Computed properties of WRuAl2 (Amm2)

This crystal was derived from WRuIr2 (Amm2) by replacing Ir by Al.

How was it computed?
We optimised the atoms and lattice with plane-wave r2SCAN, keeping the symmetry. For comparison we relaxed it with the hybrid HSE06, PBEsol and the machine-learned potential PET-OMat-S.

Computing times, on virtual CPUs of a shared AMD EPYC server
Method | k-points | One run
r2SCAN | 9×8×8 | 58 s on 1 CPU
PBEsol | 9×8×8 | 58 s on 1 CPU
r2SCAN+SOC | 9×8×8 | 92 s on 2 CPUs
HSE06 | 7×7×7 | 77 s on 4 CPUs
PET-OMat-S | n/a | under 1 s on 1 CPU
PBEsol+DMFT (w2dynamics) | 8×8×8 | not given
One run is the wall time to compute the 8-atom cell from scratch, at fixed geometry with those k-points, plus any analysis of its bands, orbitals and charges, which differs between methods. DMFT's k-points and times are for primitive cells, which can have fewer atoms, and one run covers its bands and all the iterations of its loop.

HSE06 tends to make a metal's bands too wide and its moments too large, so a GGA is often nearer to measurement. The density of states is a broadened average over interpolated bands, and can be 20% or more from the value at the Fermi level itself.

Where are the atoms?
The crystal is orthorhombic (Amm2). Its primitive cell in fractional coordinates:
a, b, c = 4.43, 5.426, 5.426 Å; α, β, γ = 62.69°, 90°, 90°
Ru 0 0.9991 0.5018
Ru 0 0.5018 0.9991
W 0 0.9983 0.9983
W 0.5 0.6667 0.6667
Al 0 0.4937 0.4937
Al 0.5 0.1703 0.1703
Al 0.5 0.1651 0.6694
Al 0.5 0.6694 0.1651

What does the calculation predict?
Method | Volume per atom (Å³) | Bulk modulus (GPa) | Density of states at E_F (states/eV per atom) | Highest phonon at Γ (cm⁻¹)
r2SCAN | 14.49 | n/a | 0.68 | n/a
HSE06 | 14.39 | n/a | 0.55 | n/a
PBEsol | 14.38 | n/a | 0.72 | 397
PET-OMat-S | 14.81 | 179 | n/a | 393

It has no band gap in r2SCAN, and the states at the Fermi level are mainly W d and Ru d. It has none in HSE06 either. Dynamical mean-field theory (PBEsol+DMFT in w2dynamics; U = 4.7 eV and J = 0.62 eV on Ru d) describes the paramagnet at 600 K. Such results depend on U and J. The paramagnet is a Fermi liquid. It has a mass enhancement of 1.1 and no large unscreened d moment.

What is known of its stability?
At 0 K, PBEsol finds it unstable, with imaginary vibration at the zone centre (down to 40i cm⁻¹).